Relaxed structures: TaCl4

In TaCl4, one Ta atom in 12 was replaced by Nb or Sb. All runs used one cell of 60 atoms, in which the atoms and the lattice relaxed.

TaCl4 (C2/m), relaxed in r2SCAN+D3(BJ):
{"group": "C2/m", "cell": {"a": 11.841, "b": 6.76, "c": 8.197, "beta": 131.65}, "sites": [["Cl", "4i", 0.1866, 0.5, 0.1574], ["Cl", "4i", 0.2152, 0, 0.1811], ["Cl", "8j", 0.0284, 0.2445, 0.3058], ["Ta", "4g", 0, 0.2185, 0]]}

TaCl4 (C2/m), relaxed in rVV10:
{"group": "C2/m", "cell": {"a": 11.737, "b": 6.844, "c": 8.17, "beta": 131.86}, "sites": [["Cl", "4i", 0.1917, 0.5, 0.1614], ["Cl", "4i", 0.2205, 0, 0.1852], ["Cl", "8j", 0.0293, 0.2444, 0.3106], ["Ta", "4g", 0, 0.2192, 0]]}

TaCl4 (C2/m), relaxed in HSE06+D3(BJ):
{"group": "C2/m", "cell": {"a": 11.697, "b": 6.72, "c": 8.105, "beta": 131.67}, "sites": [["Cl", "4i", 0.188, 0.5, 0.1587], ["Cl", "4i", 0.217, 0, 0.1827], ["Cl", "8j", 0.0285, 0.2445, 0.3079], ["Ta", "4g", 0, 0.2183, 0]]}

Nb substituting for Ta in TaCl4 (C2/m), 1 in 12, relaxed in r2SCAN+D3(BJ):
60
Lattice="11.8325 0 -0.0833 -5.9163 10.1468 0.0416 1.0062 0 12.2403" pbc="T T T"
Ta 0 1.468 0
Ta 5.916 1.904 -0.042
Ta 5.916 4.859 -0.042
Ta 0 5.283 0
Nb 0 8.254 0
Ta 5.916 8.663 -0.042
Cl 7.284 0.023 0.917
Cl 1.357 3.379 0.949
Cl 7.277 6.764 0.912
Cl 7.487 3.386 1.056
Cl 1.569 6.737 1.094
Cl -4.345 10.142 1.138
Cl 4.599 1.737 1.843
Cl 10.52 1.653 1.8
Cl 4.602 5.041 1.842
Cl 4.6 8.492 1.841
Cl -1.313 5.108 1.884
Cl -1.317 8.425 1.887
Cl 1.818 1.728 4.237
Cl 7.735 1.654 4.196
Cl 1.818 5.035 4.237
Cl 7.735 5.111 4.196
Cl 1.816 8.492 4.236
Cl -4.098 8.419 4.279
Cl 4.849 0 4.982
Cl -1.067 3.382 5.024
Cl 4.85 6.765 4.982
Cl 10.976 0 5.085
Cl 5.061 3.383 5.126
Cl -0.856 6.764 5.168
Ta 6.419 1.478 6.078
Ta 0.503 1.904 6.12
Ta 0.503 4.86 6.12
Ta 6.419 5.287 6.078
Ta 6.419 8.242 6.078
Ta 0.503 8.669 6.12
Cl 7.778 3.383 7.031
Cl 1.862 0 7.072
Cl 1.863 6.764 7.072
Cl 7.989 0 7.175
Cl 2.073 3.382 7.216
Cl 7.989 6.765 7.175
Cl 11.021 1.728 7.92
Cl 5.104 1.654 7.961
Cl -0.812 5.035 8.003
Cl 5.104 5.111 7.961
Cl 5.104 8.419 7.961
Cl -0.81 8.492 8.004
Cl 8.239 1.737 10.314
Cl 8.236 5.041 10.315
Cl 2.318 1.653 10.357
Cl 2.319 5.108 10.356
Cl 2.323 8.425 10.353
Cl -3.594 8.492 10.399
Cl 5.351 3.386 11.101
Cl -0.563 6.737 11.146
Cl 5.351 10.142 11.103
Cl 5.554 0.023 11.24
Cl 5.562 6.764 11.245
Cl -0.351 3.379 11.291

Nb substituting for Ta in TaCl4 (C2/m), 1 in 12, relaxed in rVV10:
60
Lattice="11.7319 0 -0.1248 -5.866 10.2729 0.0624 0.9542 0 12.1608" pbc="T T T"
Ta 5.866 1.923 -0.062
Ta 5.866 4.924 -0.062
Ta 5.866 8.766 -0.062
Ta 0 1.492 0
Ta 0 5.345 0
Nb 0 8.364 0
Cl 7.253 0.022 0.91
Cl 7.247 6.848 0.906
Cl 1.377 3.422 0.963
Cl 7.458 3.428 1.048
Cl 1.588 6.823 1.106
Cl -4.274 10.268 1.171
Cl 10.406 1.673 1.78
Cl 4.535 1.759 1.844
Cl 4.538 5.102 1.842
Cl 4.535 8.599 1.841
Cl -1.326 5.172 1.905
Cl -1.329 8.527 1.907
Cl 7.673 1.674 4.115
Cl 7.673 5.176 4.114
Cl 1.806 1.75 4.176
Cl 1.806 5.096 4.176
Cl -4.06 8.522 4.239
Cl 1.804 8.598 4.175
Cl 4.753 0 4.909
Cl 4.753 6.849 4.908
Cl 10.83 0 4.989
Cl -1.114 3.424 4.971
Cl 4.964 3.425 5.05
Cl -0.903 6.848 5.114
Ta 6.343 1.501 6.018
Ta 6.343 5.347 6.018
Ta 6.343 8.349 6.018
Ta 0.477 1.922 6.08
Ta 0.477 4.925 6.08
Ta 0.477 8.772 6.08
Cl 1.857 0 7.047
Cl 7.722 3.425 6.986
Cl 1.857 6.848 7.047
Cl 7.934 0 7.128
Cl 7.933 6.849 7.128
Cl 2.068 3.424 7.19
Cl 5.013 1.674 7.921
Cl 10.881 1.75 7.86
Cl 5.013 5.176 7.922
Cl 5.014 8.522 7.922
Cl -0.852 5.096 7.985
Cl -0.85 8.598 7.986
Cl 8.151 1.759 10.192
Cl 8.148 5.102 10.194
Cl 2.28 1.673 10.256
Cl 2.28 5.172 10.256
Cl 2.284 8.527 10.254
Cl -3.581 8.599 10.32
Cl 5.228 3.428 10.988
Cl 5.229 10.268 10.989
Cl 5.433 0.022 11.126
Cl -0.634 6.823 11.055
Cl 5.439 6.848 11.13
Cl -0.423 3.422 11.198

Nb substituting for Ta in TaCl4 (C2/m), 1 in 12, relaxed in HSE06+D3(BJ):
60
Lattice="11.6929 0 -0.0799 -5.8465 10.087 0.04 0.9968 0 12.1003" pbc="T T T"
Ta 0 1.459 0
Ta 5.846 1.893 -0.04
Ta 5.846 4.827 -0.04
Ta 0 5.26 0
Nb 0 8.205 0
Ta 5.846 8.614 -0.04
Cl 7.203 0.018 0.917
Cl 1.346 3.362 0.947
Cl 7.197 6.724 0.912
Cl 7.407 3.364 1.058
Cl 1.557 6.702 1.093
Cl -4.286 10.083 1.135
Cl 10.382 1.644 1.793
Cl 4.53 1.727 1.834
Cl 4.533 5.009 1.832
Cl 4.53 8.444 1.832
Cl -1.311 5.079 1.872
Cl -1.313 8.371 1.872
Cl 7.66 1.643 4.139
Cl 7.66 5.082 4.138
Cl 1.812 1.719 4.177
Cl 1.812 5.004 4.178
Cl -4.034 8.368 4.218
Cl 1.811 8.442 4.176
Cl 4.785 0 4.914
Cl 4.785 6.724 4.914
Cl 10.842 0 5.019
Cl -1.062 3.362 4.955
Cl 4.996 3.363 5.058
Cl -0.852 6.724 5.099
Ta 6.345 1.467 6.01
Ta 6.345 5.257 6.01
Ta 6.345 8.191 6.01
Ta 0.498 1.894 6.05
Ta 0.498 4.829 6.05
Ta 0.498 8.62 6.05
Cl 1.848 0 7.001
Cl 7.694 3.363 6.962
Cl 1.848 6.724 7.001
Cl 7.905 0 7.106
Cl 2.059 3.362 7.145
Cl 7.904 6.724 7.107
Cl 10.878 1.719 7.843
Cl 5.029 1.643 7.881
Cl -0.816 5.004 7.923
Cl 5.029 5.082 7.882
Cl -0.814 8.442 7.924
Cl 5.03 8.368 7.882
Cl 2.308 1.644 10.227
Cl 8.16 1.727 10.187
Cl 8.157 5.009 10.188
Cl 2.308 5.079 10.228
Cl 2.309 8.371 10.229
Cl -3.534 8.444 10.269
Cl 5.283 3.364 10.963
Cl -0.561 6.702 11.008
Cl 5.282 10.083 10.965
Cl 5.487 0.018 11.104
Cl 5.493 6.724 11.108
Cl -0.35 3.362 11.153

Sb substituting for Ta in TaCl4 (C2/m), 1 in 12, relaxed in r2SCAN+D3(BJ):
60
Lattice="11.8267 0 -0.122 -5.9133 10.3747 0.061 0.9653 0 12.2475" pbc="T T T"
Ta 5.913 2.18 -0.061
Ta 5.913 5.09 -0.061
Ta 5.913 8.797 -0.061
Ta 0 1.326 0
Ta 0 5.031 0
Sb 0 8.854 0
Cl 7.337 0.338 0.942
Cl 7.276 6.941 0.93
Cl 1.394 3.236 0.958
Cl 1.424 6.592 0.971
Cl 7.484 3.622 1.061
Cl -4.354 10.274 1.185
Cl 10.523 1.589 1.756
Cl 4.6 1.926 1.809
Cl 4.572 5.229 1.808
Cl 4.551 8.648 1.793
Cl -1.29 5.004 1.908
Cl -1.438 8.767 2.054
Cl 7.723 1.701 4.189
Cl 1.805 1.768 4.245
Cl 1.799 5.115 4.238
Cl 7.732 5.253 4.193
Cl 1.792 8.697 4.235
Cl -4.107 8.6 4.315
Cl 4.843 0.007 4.982
Cl -1.075 3.45 5.04
Cl 4.845 6.917 4.964
Cl 5.069 3.469 5.116
Cl 5.064 10.374 5.12
Cl -0.848 6.907 5.193
Ta 6.396 1.501 6.063
Ta 0.483 1.949 6.124
Ta 0.483 4.964 6.124
Ta 6.396 5.414 6.063
Ta 6.396 8.416 6.063
Ta 0.483 8.873 6.124
Cl 7.723 3.469 7.01
Cl 7.949 0.007 7.143
Cl 1.813 6.907 7.054
Cl -4.098 10.374 7.127
Cl 2.04 3.45 7.207
Cl 7.947 6.917 7.162
Cl 5.069 1.701 7.936
Cl 10.987 1.768 7.88
Cl 5.06 5.253 7.933
Cl 5.072 8.6 7.932
Cl -0.834 5.115 8.01
Cl -0.826 8.697 8.012
Cl 2.403 8.767 10.194
Cl 8.192 1.926 10.316
Cl 2.255 5.004 10.339
Cl 8.22 5.229 10.318
Cl 2.269 1.589 10.369
Cl -3.586 8.648 10.455
Cl 5.308 3.622 11.065
Cl 5.319 10.274 11.063
Cl 5.455 0.338 11.184
Cl 5.516 6.941 11.195
Cl -0.428 3.236 11.29
Cl -0.458 6.592 11.276

Sb substituting for Ta in TaCl4 (C2/m), 1 in 12, relaxed in rVV10:
60
Lattice="11.7172 0 -0.1773 -5.8586 10.4961 0.0887 0.8983 0 12.1661" pbc="T T T"
Ta 5.859 2.193 -0.089
Ta 5.859 5.151 -0.089
Ta 5.859 8.901 -0.089
Ta 0 1.359 0
Ta 0 5.092 0
Sb 0 8.941 0
Cl 7.312 0.346 0.933
Cl 7.241 7.024 0.913
Cl 1.422 3.292 0.969
Cl 7.45 3.659 1.045
Cl 1.456 6.666 0.989
Cl -4.278 10.405 1.22
Cl 10.41 1.627 1.727
Cl 4.534 1.938 1.806
Cl 4.508 5.285 1.805
Cl 4.482 8.757 1.787
Cl -1.297 5.082 1.933
Cl -1.457 8.813 2.085
Cl 7.651 1.725 4.103
Cl 7.659 5.319 4.104
Cl 1.786 1.788 4.183
Cl 1.78 5.171 4.175
Cl 1.769 8.798 4.171
Cl -4.077 8.703 4.279
Cl 4.735 0.008 4.902
Cl 4.734 6.998 4.884
Cl -1.129 3.489 4.988
Cl 4.962 3.511 5.031
Cl 4.953 10.495 5.038
Cl -0.902 6.986 5.141
Ta 6.308 1.524 5.994
Ta 6.308 5.47 5.994
Ta 6.308 8.519 5.994
Ta 0.449 1.963 6.083
Ta 0.449 5.029 6.083
Ta 0.449 8.97 6.083
Cl 7.654 3.511 6.958
Cl 1.8 6.986 7.025
Cl 7.88 0.008 7.087
Cl 7.881 6.998 7.105
Cl -4.055 10.495 7.128
Cl 2.027 3.489 7.178
Cl 10.83 1.788 7.806
Cl 4.965 1.725 7.886
Cl 4.957 5.319 7.885
Cl 4.975 8.703 7.887
Cl -0.882 5.171 7.991
Cl -0.871 8.798 7.996
Cl 2.355 8.813 10.081
Cl 8.082 1.938 10.183
Cl 2.195 5.082 10.233
Cl 8.107 5.285 10.184
Cl 2.205 1.627 10.262
Cl -3.584 8.757 10.379
Cl 5.165 3.659 10.944
Cl 5.176 10.405 10.946
Cl 5.304 0.346 11.055
Cl 5.374 7.024 11.076
Cl -0.524 3.292 11.197
Cl -0.558 6.666 11.177

Sb substituting for Ta in TaCl4 (C2/m), 1 in 12, relaxed in HSE06+D3(BJ):
60
Lattice="11.6891 0 -0.1274 -5.8445 10.3177 0.0637 0.9471 0 12.112" pbc="T T T"
Ta 5.845 2.17 -0.064
Ta 5.845 5.06 -0.064
Ta 5.845 8.752 -0.064
Ta 0 1.32 0
Ta 0 5.01 0
Sb 0 8.81 0
Cl 7.258 0.334 0.935
Cl 7.199 6.904 0.925
Cl 1.385 3.219 0.954
Cl 1.422 6.549 0.974
Cl 7.405 3.602 1.056
Cl -4.296 10.219 1.186
Cl 10.389 1.585 1.742
Cl 4.534 1.913 1.797
Cl 4.507 5.197 1.797
Cl 4.481 8.604 1.778
Cl -1.286 4.985 1.897
Cl -1.433 8.722 2.043
Cl 7.643 1.691 4.129
Cl 7.653 5.225 4.132
Cl 1.795 1.758 4.188
Cl 1.79 5.083 4.181
Cl 1.779 8.648 4.176
Cl -4.051 8.55 4.26
Cl 4.773 0.007 4.915
Cl 4.775 6.878 4.895
Cl -1.075 3.43 4.973
Cl 5.002 3.449 5.048
Cl -0.847 6.868 5.128
Cl 4.996 10.316 5.052
Ta 6.318 1.489 5.992
Ta 6.318 5.386 5.992
Ta 6.318 8.365 5.992
Ta 0.474 1.94 6.056
Ta 0.474 4.931 6.056
Ta 0.474 8.827 6.056
Cl 7.635 3.449 6.937
Cl 1.794 6.868 6.984
Cl 7.863 0.007 7.07
Cl 2.022 3.43 7.139
Cl 7.861 6.878 7.09
Cl -4.048 10.316 7.06
Cl 10.841 1.758 7.797
Cl 4.993 1.691 7.856
Cl -0.843 5.083 7.931
Cl 4.983 5.225 7.852
Cl -0.832 8.648 7.936
Cl 4.998 8.55 7.852
Cl 2.381 8.722 10.069
Cl 2.247 1.585 10.242
Cl 8.102 1.913 10.187
Cl 2.233 4.985 10.215
Cl 8.129 5.197 10.188
Cl -3.534 8.604 10.334
Cl 5.231 3.602 10.929
Cl 5.243 10.219 10.926
Cl 5.378 0.334 11.05
Cl -0.475 6.549 11.138
Cl 5.437 6.904 11.06
Cl -0.438 3.219 11.158
